Relaxed structures: Cu2CdSnSeTe3

The Se and Te atoms of Cu2CdSnSeTe3 were arranged in different patterns on the sites that they share. All patterns used one cell of 16 atoms with 8 of these sites, and the atoms and the lattice relaxed.

Cu2CdSnSeTe3 (Aem2), relaxed in PBEsol (GPAW):
{"group": "Aem2", "cell": {"a": 8.627, "b": 8.616, "c": 12.033}, "sites": [["Cd", "4c", 0.2607, 0.25, 0.4925], ["Cu", "4a", 0, 0, 0.2428], ["Cu", "4b", 0.5, 0, 0.2221], ["Se", "4c", 0.4956, 0.25, 0.1272], ["Sn", "4c", 0.2602, 0.25, 0.9901], ["Te", "4c", 0.0015, 0.25, 0.1308], ["Te", "8d", 0.2573, 0.0005, 0.3439]]}

Cu2CdSnSeTe3 (Ama2), relaxed in PBEsol (GPAW):
{"group": "Ama2", "cell": {"a": 8.62, "b": 8.619, "c": 12.056}, "sites": [["Cd", "4b", 0.25, 0.2378, 0.481], ["Cu", "4a", 0, 0, 0.2495], ["Cu", "4a", 0, 0, 0.7327], ["Se", "4b", 0.25, 0.4928, 0.8467], ["Sn", "4b", 0.25, 0.2538, 0.9831], ["Te", "4b", 0.25, 0.4982, 0.3421], ["Te", "8c", 0.0006, 0.2537, 0.6291]]}

Cu2CdSnSeTe3 (P1), relaxed in PBEsol (GPAW):
16
Lattice="-0.01 -4.321 -6.0292 -0.0109 4.2995 -6.0137 8.6173 -0.0025 0.015" pbc="T T T"
Cd 2.14 -0.224 -9.128
Sn 6.455 -0.092 -9.012
Te 0.02 -0.114 -7.315
Te 4.26 -0.11 -7.313
Cu 0.02 -2.386 -6.149
Cu 4.336 -2.276 -6.011
Cu 0.097 2.122 -6.037
Cu 4.209 2.018 -5.899
Te 2.141 -2.264 -4.75
Te 6.518 -2.24 -4.736
Se 2.118 1.99 -4.693
Te 6.491 2.058 -4.721
Sn 2.079 -0.058 -3.021
Cd 6.556 -0.101 -2.919
Se 0.064 -0.132 -1.329
Te 4.276 -0.133 -1.268
